Relaxed structures: Al2B2P3Sb

Films of Al2B2P3Sb with (11-20) faces were cut to different thicknesses. Each has the bulk's composition, and bare surfaces. Indices refer to the conventional cell of the ordered crystal (R3m). The in-plane lattice was held at the bulk's, and all atoms relaxed.

The (11-20) surface of Al2B2P3Sb (R3m), 3.7 Å film, relaxed in r2SCAN (VASP):
16
Lattice="12.3721 -0.01 0 -1.0829 6.2616 0 0 0 14.8261" pbc="T T F"
P 7.985 0.604 6.229
Sb 1.967 3.117 6.335
P 10.265 4.272 6.336
P 5.158 1.891 7.069
B 6.347 0.411 7.169
B 3.325 1.671 7.322
Al 11.844 2.824 7.274
Al 8.899 2.381 7.4
Al 8.357 5.512 7.426
B 2.784 4.802 7.504
Al 11.302 5.955 7.552
B 5.805 3.542 7.657
P 4.617 5.022 7.757
P 10.806 1.141 8.49
Sb 1.426 6.248 8.492
P 7.444 3.734 8.598

The (11-20) surface of Al2B2P3Sb (R3m), 3.7 Å film, relaxed in PBEsol (VASP):
16
Lattice="12.3748 0.0003 0 -1.0779 6.233 0 0 0 14.8261" pbc="T T F"
P 7.982 0.604 6.197
Sb 1.974 3.105 6.336
P 10.253 4.257 6.314
P 5.168 1.887 7.068
B 6.361 0.416 7.168
B 3.333 1.667 7.321
Al 11.848 2.83 7.292
Al 8.896 2.377 7.397
Al 8.357 5.493 7.429
B 2.794 4.784 7.505
Al 11.309 5.946 7.534
B 5.822 3.532 7.658
P 4.629 5.003 7.758
P 10.792 1.14 8.512
Sb 1.435 6.222 8.49
P 7.443 3.72 8.629

The (11-20) surface of Al2B2P3Sb (R3m), 5.5 Å film, relaxed in r2SCAN (VASP):
24
Lattice="12.3721 -0.01 0 -1.0829 6.2616 0 0 0 16.6522" pbc="T T F"
P 7.947 0.367 6.246
P 10.55 5.079 6.152
Sb 2.16 3.538 6.283
P 5.186 1.859 6.734
Al 8.309 4.868 6.708
Al -0.521 3.287 6.752
B 3.314 1.728 6.928
B 6.257 0.195 7.119
Sb 2.443 0.199 8.326
Al 8.62 1.319 8.326
P 10.998 1.754 8.326
B 5.585 3.15 8.326
P 7.538 3.388 8.326
B 2.68 4.611 8.326
P 4.602 4.983 8.326
Al 11.048 5.942 8.326
B 6.257 0.195 9.533
B 3.314 1.728 9.725
P 5.186 1.859 9.918
Al -0.521 3.287 9.9
Al 8.309 4.868 9.944
P 7.947 0.367 10.406
Sb 2.16 3.538 10.369
P 10.55 5.079 10.5

The (11-20) surface of Al2B2P3Sb (R3m), 5.5 Å film, relaxed in PBEsol (VASP):
24
Lattice="12.3748 0.0003 0 -1.0779 6.233 0 0 0 16.6522" pbc="T T F"
P 10.563 5.093 6.126
P 7.925 0.387 6.228
Sb 2.178 3.518 6.288
Al 8.323 4.879 6.725
P 5.19 1.847 6.773
Al -0.508 3.294 6.776
B 3.312 1.716 6.965
B 6.271 0.2 7.17
Sb 2.432 0.165 8.326
Al 8.601 1.293 8.326
P 10.984 1.753 8.326
B 5.594 3.148 8.326
P 7.542 3.379 8.326
B 2.695 4.562 8.326
P 4.612 4.937 8.326
Al 11.037 5.902 8.326
B 6.271 0.2 9.482
B 3.312 1.716 9.688
P 5.19 1.847 9.879
Al -0.508 3.294 9.876
Al 8.323 4.879 9.927
P 7.925 0.387 10.425
Sb 2.178 3.518 10.364
P 10.563 5.093 10.526

The (11-20) surface of Al2B2P3Sb (R3m), 7.3 Å film, relaxed in r2SCAN (VASP):
32
Lattice="12.3721 -0.01 0 -1.0829 6.2616 0 0 0 18.4782" pbc="T T F"
P 10.534 5.069 6.094
P 7.89 0.335 6.226
Sb 2.227 3.6 6.254
Al 8.301 4.887 6.748
Al -0.434 3.358 6.752
P 5.194 1.86 6.864
B 3.318 1.773 6.995
B 6.228 0.166 7.175
Al 8.718 1.445 8.122
Al 11.106 6.049 8.155
P 11.051 1.826 8.274
B 2.67 4.658 8.308
Sb 2.494 0.262 8.351
B 5.603 3.132 8.416
P 7.552 3.436 8.377
P 4.59 5.019 8.401
B 6.144 0.001 10.062
P 8.093 0.305 10.101
P 5.132 1.888 10.077
Sb 1.952 3.393 10.127
B 3.211 1.527 10.171
P 10.51 4.957 10.204
Al 11.648 2.918 10.323
Al 8.176 4.575 10.356
B 5.687 3.297 11.303
B 2.777 4.903 11.483
P 4.653 4.991 11.614
Al 0.108 0.227 11.727
Al 8.842 1.756 11.73
Sb 2.768 0.469 12.224
P 7.349 3.466 12.252
P 11.076 1.938 12.385

The (11-20) surface of Al2B2P3Sb (R3m), 7.3 Å film, relaxed in PBEsol (VASP):
32
Lattice="12.3748 0.0003 0 -1.0779 6.233 0 0 0 18.4782" pbc="T T F"
P 10.549 5.071 6.072
P 7.864 0.348 6.198
Sb 2.247 3.593 6.28
Al -0.415 3.365 6.791
Al 8.315 4.899 6.772
P 5.196 1.845 6.904
B 3.317 1.765 7.021
B 6.236 0.163 7.201
Al 8.706 1.437 8.105
Al 11.111 6.015 8.158
P 11.041 1.818 8.276
B 2.685 4.633 8.323
Sb 2.495 0.248 8.361
B 5.605 3.131 8.432
P 7.546 3.431 8.387
P 4.603 4.987 8.417
B 6.144 0.014 10.046
P 8.085 0.314 10.091
P 5.142 1.87 10.061
Sb 1.956 3.365 10.117
B 3.224 1.517 10.155
P 10.502 4.934 10.203
Al 11.65 2.899 10.32
Al 8.167 4.554 10.373
B 5.697 3.279 11.277
B 2.778 4.882 11.457
P 4.657 4.962 11.574
Al 0.124 0.249 11.687
Al 8.854 1.783 11.707
Sb 2.786 0.477 12.198
P 7.325 3.464 12.28
P 11.088 1.955 12.407

The (11-20) surface of Al2B2P3Sb (R3m), 9.1 Å film, relaxed in r2SCAN (VASP):
40
Lattice="12.3721 -0.01 0 -1.0829 6.2616 0 0 0 20.3043" pbc="T T F"
P 10.526 5.087 6.064
P 7.88 0.339 6.236
Sb 2.254 3.644 6.261
Al -0.424 3.389 6.696
Al 8.289 4.878 6.706
P 5.224 1.887 6.875
B 3.354 1.812 6.985
B 6.248 0.18 7.223
Al 11.146 6.084 8.112
Al 8.691 1.432 8.165
P 11.041 1.829 8.181
Sb 2.512 0.298 8.318
P 7.524 3.421 8.315
B 2.675 4.679 8.333
B 5.576 3.117 8.486
P 4.594 5.029 8.479
P 8.094 0.314 10.152
B 3.194 1.562 10.152
P 5.128 1.949 10.152
Al 11.69 2.959 10.152
Sb 2.004 3.478 10.152
Al 8.284 4.619 10.152
P 10.587 5.015 10.152
B 5.049 6.21 10.152
B 5.576 3.117 11.818
P 4.594 5.029 11.826
Sb 2.512 0.298 11.987
P 7.524 3.421 11.989
B 2.675 4.679 11.971
Al 8.691 1.432 12.139
P 11.041 1.829 12.124
Al 11.146 6.084 12.192
B 6.248 0.18 13.081
B 3.354 1.812 13.32
P 5.224 1.887 13.43
Al -0.424 3.389 13.608
Al 8.289 4.878 13.599
Sb 2.254 3.644 14.043
P 7.88 0.339 14.068
P 10.526 5.087 14.24

The (11-20) surface of Al2B2P3Sb (R3m), 9.1 Å film, relaxed in PBEsol (VASP):
40
Lattice="12.3748 0.0003 0 -1.0779 6.233 0 0 0 20.3043" pbc="T T F"
P 10.539 5.088 6.042
P 7.855 0.355 6.212
Sb 2.272 3.636 6.287
Al -0.409 3.394 6.735
Al 8.303 4.89 6.729
P 5.236 1.876 6.907
B 3.364 1.811 7.011
B 6.258 0.179 7.252
Al 11.16 6.057 8.107
Al 8.672 1.421 8.162
P 11.026 1.819 8.177
Sb 2.518 0.291 8.329
P 7.511 3.415 8.318
B 2.687 4.654 8.345
B 5.572 3.113 8.506
P 4.603 4.999 8.497
P 8.074 0.316 10.152
B 3.204 1.551 10.152
P 5.135 1.935 10.152
Al 11.696 2.938 10.152
Sb 2.014 3.458 10.152
Al 8.299 4.606 10.152
P 10.602 5.002 10.152
B 5.042 6.191 10.152
B 5.572 3.113 11.798
P 4.603 4.999 11.807
Sb 2.518 0.291 11.976
P 7.511 3.415 11.986
B 2.687 4.654 11.959
Al 8.672 1.421 12.142
P 11.026 1.819 12.127
Al 11.16 6.057 12.197
B 6.258 0.179 13.053
B 3.364 1.811 13.293
P 5.236 1.876 13.398
Al -0.409 3.394 13.57
Al 8.303 4.89 13.576
Sb 2.272 3.636 14.017
P 7.855 0.355 14.092
P 10.539 5.088 14.263
